Relaxed structures: ScRh2NiB

In ScRh2NiB, one Rh atom in 12 was replaced by Mn, Co or Ru. All runs used one cell of 30 atoms, in which the atoms and the lattice relaxed.

ScRh2NiB (started in P4/mmm), relaxed in r2SCAN+rVV10:
{"group": "P2/m", "cell": {"a": 3.844, "b": 4.089, "c": 4.089, "beta": 90.01}, "sites": [["B", "1h", 0.5, 0.5, 0.5], ["Ni", "1f", 0, 0.5, 0.5], ["Rh", "1e", 0.5, 0.5, 0], ["Rh", "1g", 0.5, 0, 0.5], ["Sc", "1a", 0, 0, 0]]}

Mn substituting for Rh in ScRh2NiB (P4/mmm), 1 in 12, spin-polarized, relaxed in r2SCAN:
{"group": "C2/m", "cell": {"a": 11.233, "b": 8.213, "c": 8.747, "beta": 105.57}, "sites": [["B", "2a", 0, 0, 0], ["B", "2b", 0, 0.5, 0], ["B", "4i", 0.1609, 0.5, 0.6612], ["B", "4i", 0.1667, 0, 0.666], ["Mn", "2d", 0, 0.5, 0.5], ["Ni", "4i", 0.0816, 0.5, 0.8318], ["Ni", "4i", 0.085, 0, 0.8348], ["Ni", "4i", 0.2458, 0.5, 0.4963], ["Rh", "2c", 0, 0, 0.5], ["Rh", "4g", 0, 0.2493, 0], ["Rh", "4i", 0.1663, 0.5, 0.1674], ["Rh", "4i", 0.1695, 0, 0.1668], ["Rh", "8j", 0.1639, 0.2509, 0.6654], ["Sc", "4e", 0.25, 0.25, 0], ["Sc", "8j", 0.0858, 0.2431, 0.3305]]}

Mn substituting for Rh in ScRh2NiB (P4/mmm), 1 in 12, spin-polarized, relaxed in PBEsol:
{"group": "C2/m", "cell": {"a": 11.173, "b": 8.165, "c": 8.705, "beta": 105.79}, "sites": [["B", "2a", 0, 0, 0], ["B", "2b", 0, 0.5, 0], ["B", "4i", 0.1599, 0.5, 0.6602], ["B", "4i", 0.1667, 0, 0.666], ["Mn", "2d", 0, 0.5, 0.5], ["Ni", "4i", 0.0801, 0.5, 0.83], ["Ni", "4i", 0.0845, 0, 0.8344], ["Ni", "4i", 0.2449, 0.5, 0.4956], ["Rh", "2c", 0, 0, 0.5], ["Rh", "4g", 0, 0.2494, 0], ["Rh", "4i", 0.1669, 0.5, 0.1664], ["Rh", "4i", 0.1696, 0, 0.1675], ["Rh", "8j", 0.1636, 0.2508, 0.6654], ["Sc", "4e", 0.25, 0.25, 0], ["Sc", "8j", 0.0854, 0.2452, 0.3316]]}

Mn substituting for Rh in ScRh2NiB (P4/mmm), 1 in 12, spin-polarized, relaxed in r2SCAN+rVV10:
{"group": "C2/m", "cell": {"a": 11.201, "b": 8.191, "c": 8.719, "beta": 105.55}, "sites": [["B", "2a", 0, 0, 0], ["B", "2b", 0, 0.5, 0], ["B", "4i", 0.1608, 0.5, 0.6611], ["B", "4i", 0.1667, 0, 0.6661], ["Mn", "2d", 0, 0.5, 0.5], ["Ni", "4i", 0.0816, 0.5, 0.8318], ["Ni", "4i", 0.085, 0, 0.8347], ["Ni", "4i", 0.246, 0.5, 0.4964], ["Rh", "2c", 0, 0, 0.5], ["Rh", "4g", 0, 0.2493, 0], ["Rh", "4i", 0.1664, 0.5, 0.1673], ["Rh", "4i", 0.1695, 0, 0.1669], ["Rh", "8j", 0.1639, 0.2508, 0.6655], ["Sc", "4e", 0.25, 0.25, 0], ["Sc", "8j", 0.0857, 0.2434, 0.3307]]}

Co substituting for Rh in ScRh2NiB (P4/mmm), 1 in 12, relaxed in r2SCAN:
{"group": "C2/m", "cell": {"a": 11.201, "b": 8.191, "c": 8.714, "beta": 105.7}, "sites": [["B", "2a", 0, 0, 0], ["B", "2b", 0, 0.5, 0], ["B", "4i", 0.1581, 0.5, 0.658], ["B", "4i", 0.1666, 0, 0.6664], ["Co", "2d", 0, 0.5, 0.5], ["Ni", "4i", 0.0815, 0.5, 0.8308], ["Ni", "4i", 0.0829, 0, 0.833], ["Ni", "4i", 0.2482, 0.5, 0.4987], ["Rh", "2c", 0, 0, 0.5], ["Rh", "4g", 0, 0.2498, 0], ["Rh", "4i", 0.1674, 0.5, 0.1661], ["Rh", "4i", 0.1691, 0, 0.1699], ["Rh", "8j", 0.1645, 0.2511, 0.6649], ["Sc", "4e", 0.25, 0.25, 0], ["Sc", "8j", 0.0834, 0.2524, 0.3346]]}

Co substituting for Rh in ScRh2NiB (P4/mmm), 1 in 12, relaxed in PBEsol:
{"group": "C2/m", "cell": {"a": 11.155, "b": 8.145, "c": 8.685, "beta": 105.81}, "sites": [["B", "2a", 0, 0, 0], ["B", "2b", 0, 0.5, 0], ["B", "4i", 0.1584, 0.5, 0.6583], ["B", "4i", 0.1666, 0, 0.6664], ["Co", "2d", 0, 0.5, 0.5], ["Ni", "4i", 0.0819, 0.5, 0.8313], ["Ni", "4i", 0.0829, 0, 0.833], ["Ni", "4i", 0.2486, 0.5, 0.4991], ["Rh", "2c", 0, 0, 0.5], ["Rh", "4g", 0, 0.2498, 0], ["Rh", "4i", 0.1673, 0.5, 0.1662], ["Rh", "4i", 0.169, 0, 0.1699], ["Rh", "8j", 0.1648, 0.251, 0.6651], ["Sc", "4e", 0.25, 0.25, 0], ["Sc", "8j", 0.0832, 0.2526, 0.3347]]}

Co substituting for Rh in ScRh2NiB (P4/mmm), 1 in 12, relaxed in r2SCAN+rVV10:
{"group": "C2/m", "cell": {"a": 11.169, "b": 8.169, "c": 8.687, "beta": 105.67}, "sites": [["B", "2a", 0, 0, 0], ["B", "2b", 0, 0.5, 0], ["B", "4i", 0.1581, 0.5, 0.6579], ["B", "4i", 0.1666, 0, 0.6664], ["Co", "2d", 0, 0.5, 0.5], ["Ni", "4i", 0.0816, 0.5, 0.8309], ["Ni", "4i", 0.0829, 0, 0.833], ["Ni", "4i", 0.2483, 0.5, 0.4988], ["Rh", "2c", 0, 0, 0.5], ["Rh", "4g", 0, 0.2498, 0], ["Rh", "4i", 0.1674, 0.5, 0.1661], ["Rh", "4i", 0.1691, 0, 0.17], ["Rh", "8j", 0.1645, 0.251, 0.665], ["Sc", "4e", 0.25, 0.25, 0], ["Sc", "8j", 0.0834, 0.2524, 0.3347]]}

Ru substituting for Rh in ScRh2NiB (P4/mmm), 1 in 12, relaxed in r2SCAN:
{"group": "C2/m", "cell": {"a": 11.256, "b": 8.198, "c": 8.735, "beta": 105.23}, "sites": [["B", "2a", 0, 0, 0], ["B", "2b", 0, 0.5, 0], ["B", "4i", 0.1665, 0.5, 0.666], ["B", "4i", 0.1665, 0, 0.6666], ["Ni", "4i", 0.083, 0.5, 0.8331], ["Ni", "4i", 0.0849, 0, 0.8349], ["Ni", "4i", 0.2484, 0.5, 0.498], ["Rh", "2c", 0, 0, 0.5], ["Rh", "4g", 0, 0.2496, 0], ["Rh", "4i", 0.1663, 0, 0.167], ["Rh", "4i", 0.1664, 0.5, 0.1663], ["Rh", "8j", 0.1672, 0.2496, 0.6676], ["Ru", "2d", 0, 0.5, 0.5], ["Sc", "4e", 0.25, 0.25, 0], ["Sc", "8j", 0.0825, 0.252, 0.3347]]}

Ru substituting for Rh in ScRh2NiB (P4/mmm), 1 in 12, relaxed in PBEsol:
{"group": "C2/m", "cell": {"a": 11.21, "b": 8.153, "c": 8.705, "beta": 105.36}, "sites": [["B", "2a", 0, 0, 0], ["B", "2b", 0, 0.5, 0], ["B", "4i", 0.1665, 0.5, 0.6661], ["B", "4i", 0.1666, 0, 0.6666], ["Ni", "4i", 0.0831, 0.5, 0.8331], ["Ni", "4i", 0.0848, 0, 0.8348], ["Ni", "4i", 0.2485, 0.5, 0.4982], ["Rh", "2c", 0, 0, 0.5], ["Rh", "4g", 0, 0.2497, 0], ["Rh", "4i", 0.1663, 0, 0.1669], ["Rh", "4i", 0.1664, 0.5, 0.1664], ["Rh", "8j", 0.1671, 0.2496, 0.6675], ["Ru", "2d", 0, 0.5, 0.5], ["Sc", "4e", 0.25, 0.25, 0], ["Sc", "8j", 0.0825, 0.2518, 0.3347]]}

Ru substituting for Rh in ScRh2NiB (P4/mmm), 1 in 12, relaxed in r2SCAN+rVV10:
{"group": "C2/m", "cell": {"a": 11.224, "b": 8.177, "c": 8.709, "beta": 105.2}, "sites": [["B", "2a", 0, 0, 0], ["B", "2b", 0, 0.5, 0], ["B", "4i", 0.1665, 0.5, 0.6661], ["B", "4i", 0.1665, 0, 0.6666], ["Ni", "4i", 0.0831, 0.5, 0.8331], ["Ni", "4i", 0.0849, 0, 0.8349], ["Ni", "4i", 0.2485, 0.5, 0.4981], ["Rh", "2c", 0, 0, 0.5], ["Rh", "4g", 0, 0.2497, 0], ["Rh", "4i", 0.1663, 0, 0.167], ["Rh", "4i", 0.1664, 0.5, 0.1663], ["Rh", "8j", 0.1672, 0.2496, 0.6676], ["Ru", "2d", 0, 0.5, 0.5], ["Sc", "4e", 0.25, 0.25, 0], ["Sc", "8j", 0.0826, 0.2519, 0.3346]]}
